Relaxed structures: MgCdS2

Films of MgCdS2 with (010) faces were cut to different thicknesses. Each has the bulk's composition, and bare surfaces. Indices refer to the conventional cell of the ordered crystal (Pmc21). On the hexagonal axes of the simpler crystal in which Mg and Cd aren't told apart, (010) is of the type {10-10}. The in-plane lattice was held at the bulk's, and all atoms relaxed.

MgCdS2 (Pmc21), relaxed in r2SCAN+D3(BJ)-ATM:
{"group": "Pmc2_1", "cell": {"a": 4.078, "b": 7.043, "c": 6.601}, "sites": [["Cd", "2b", 0.5, 0.1692, 0.4994], ["Mg", "2a", 0, 0.3335, 0.0011], ["S", "2a", 0, 0.3426, 0.6314], ["S", "2b", 0.5, 0.1743, 0.114]]}

The (010) surface of MgCdS2 (Pmc21), 7.0 Å film, relaxed in HSE06:
8
Lattice="6.6286 0 0 0 4.0995 0 0 0 17.649" pbc="T T F"
S 0.784 2.05 6.331
Cd 3.065 2.05 7.11
Mg 0.119 0 7.42
S 4.291 0 7.841
S 0.977 0 9.808
Mg 3.433 0 10.229
Cd 6.38 2.05 10.539
S 4.098 2.05 11.318

The (010) surface of MgCdS2 (Pmc21), 7.0 Å film, relaxed in PBEsol:
8
Lattice="6.5884 0 0 0 4.0781 0 0 0 17.649" pbc="T T F"
S 0.789 2.039 6.307
Cd 3.024 2.039 7.171
Mg 0.13 0 7.415
S 4.266 0 7.855
S 0.972 0 9.794
Mg 3.424 0 10.234
Cd 6.318 2.039 10.478
S 4.083 2.039 11.342

The (010) surface of MgCdS2 (Pmc21), 7.0 Å film, relaxed in r2SCAN:
8
Lattice="6.6271 0 0 0 4.0952 0 0 0 17.649" pbc="T T F"
S 0.785 2.048 6.322
Cd 3.054 2.048 7.141
Mg 0.119 0 7.41
S 4.299 0 7.857
S 0.985 0 9.792
Mg 3.433 0 10.239
Cd 6.368 2.048 10.508
S 4.099 2.048 11.327

The (010) surface of MgCdS2 (Pmc21), 14.1 Å film, relaxed in HSE06:
16
Lattice="6.6286 0 0 0 4.0995 0 0 0 24.6744" pbc="T T F"
S 0.68 2.05 6.344
Cd 2.986 2.05 7.009
Mg 0.064 0 7.482
S 4.217 0 7.736
S 0.94 0 9.84
Mg 3.388 0 10.062
Cd 0.089 2.05 11.068
S 4.154 2.05 11.159
S 0.84 2.05 13.516
Cd 3.403 2.05 13.606
Mg 0.074 0 14.612
S 4.254 0 14.835
S 0.903 0 16.939
Mg 3.378 0 17.193
Cd 6.3 2.05 17.665
S 3.994 2.05 18.33

The (010) surface of MgCdS2 (Pmc21), 14.1 Å film, relaxed in PBEsol:
16
Lattice="6.5884 0 0 0 4.0781 0 0 0 24.6744" pbc="T T F"
S 0.67 2.039 6.35
Cd 2.935 2.039 7.1
Mg 0.066 0 7.507
S 4.185 0 7.766
S 0.933 0 9.858
Mg 3.378 0 10.093
Cd 0.099 2.039 11.072
S 4.152 2.039 11.186
S 0.858 2.039 13.488
Cd 3.393 2.039 13.603
Mg 0.083 0 14.581
S 4.227 0 14.817
S 0.89 0 16.908
Mg 3.361 0 17.168
Cd 6.229 2.039 17.575
S 3.964 2.039 18.324

The (010) surface of MgCdS2 (Pmc21), 14.1 Å film, relaxed in r2SCAN:
16
Lattice="6.6271 0 0 0 4.0952 0 0 0 24.6744" pbc="T T F"
S 0.675 2.048 6.341
Cd 2.972 2.048 7.038
Mg 0.06 0 7.48
S 4.22 0 7.748
S 0.947 0 9.833
Mg 3.392 0 10.071
Cd 0.093 2.048 11.063
S 4.157 2.048 11.165
S 0.844 2.048 13.509
Cd 3.406 2.048 13.611
Mg 0.078 0 14.603
S 4.26 0 14.841
S 0.906 0 16.926
Mg 3.373 0 17.194
Cd 6.285 2.048 17.637
S 3.988 2.048 18.334

The (010) surface of MgCdS2 (Pmc21), 21.1 Å film, relaxed in HSE06:
24
Lattice="6.6286 0 0 0 4.0995 0 0 0 31.6997" pbc="T T F"
S 0.648 2.05 6.324
Cd 2.959 2.05 6.972
Mg 0.037 0 7.465
S 4.189 0 7.696
S 0.911 0 9.825
Mg 3.36 0 10.02
Cd 0.07 2.05 11.064
S 4.131 2.05 11.11
S 0.808 2.05 13.514
Cd 3.361 2.05 13.54
Mg 0.064 0 14.649
S 4.239 0 14.755
S 0.925 0 16.944
Mg 3.378 0 17.051
Cd 0.047 2.05 18.16
S 4.122 2.05 18.186
S 0.817 2.05 20.589
Cd 3.384 2.05 20.635
Mg 0.046 0 21.68
S 4.225 0 21.875
S 0.874 0 24.004
Mg 3.352 0 24.235
Cd 6.273 2.05 24.728
S 3.963 2.05 25.375

The (010) surface of MgCdS2 (Pmc21), 21.1 Å film, relaxed in PBEsol:
24
Lattice="6.5884 0 0 0 4.0781 0 0 0 31.6997" pbc="T T F"
S 0.636 2.039 6.359
Cd 2.906 2.039 7.088
Mg 0.038 0 7.519
S 4.154 0 7.751
S 0.901 0 9.872
Mg 3.347 0 10.076
Cd 0.076 2.039 11.096
S 4.125 2.039 11.162
S 0.819 2.039 13.516
Cd 3.346 2.039 13.561
Mg 0.069 0 14.647
S 4.21 0 14.757
S 0.915 0 16.942
Mg 3.364 0 17.053
Cd 0.051 2.039 18.139
S 4.114 2.039 18.184
S 0.831 2.039 20.538
Cd 3.37 2.039 20.604
Mg 0.052 0 21.624
S 4.195 0 21.828
S 0.86 0 23.949
Mg 3.333 0 24.181
Cd 6.2 2.039 24.612
S 3.93 2.039 25.341

The (010) surface of MgCdS2 (Pmc21), 21.1 Å film, relaxed in r2SCAN:
24
Lattice="6.6271 0 0 0 4.0952 0 0 0 31.6997" pbc="T T F"
S 0.642 2.048 6.325
Cd 2.944 2.048 7.002
Mg 0.033 0 7.468
S 4.19 0 7.709
S 0.916 0 9.823
Mg 3.362 0 10.03
Cd 0.073 2.048 11.065
S 4.134 2.048 11.118
S 0.809 2.048 13.513
Cd 3.362 2.048 13.545
Mg 0.065 0 14.646
S 4.242 0 14.761
S 0.929 0 16.939
Mg 3.379 0 17.054
Cd 0.048 2.048 18.155
S 4.123 2.048 18.186
S 0.82 2.048 20.582
Cd 3.386 2.048 20.635
Mg 0.049 0 21.669
S 4.23 0 21.877
S 0.877 0 23.99
Mg 3.346 0 24.232
Cd 6.258 2.048 24.698
S 3.955 2.048 25.375

The (010) surface of MgCdS2 (Pmc21), 21.1 Å film, relaxed in r2SCAN+D3(BJ)-ATM:
24
Lattice="6.6011 0 0 0 4.0784 0 0 0 31.6997" pbc="T T F"
S 0.636 2.039 6.346
Cd 2.93 2.039 7.038
Mg 0.034 0 7.495
S 4.177 0 7.747
S 0.914 0 9.84
Mg 3.35 0 10.058
Cd 0.071 2.039 11.079
S 4.117 2.039 11.141
S 0.805 2.039 13.519
Cd 3.347 2.039 13.559
Mg 0.066 0 14.647
S 4.228 0 14.77
S 0.927 0 16.93
Mg 3.367 0 17.052
Cd 0.047 2.039 18.14
S 4.106 2.039 18.181
S 0.816 2.039 20.558
Cd 3.372 2.039 20.621
Mg 0.05 0 21.642
S 4.214 0 21.859
S 0.876 0 23.953
Mg 3.334 0 24.205
Cd 6.23 2.039 24.661
S 3.936 2.039 25.354
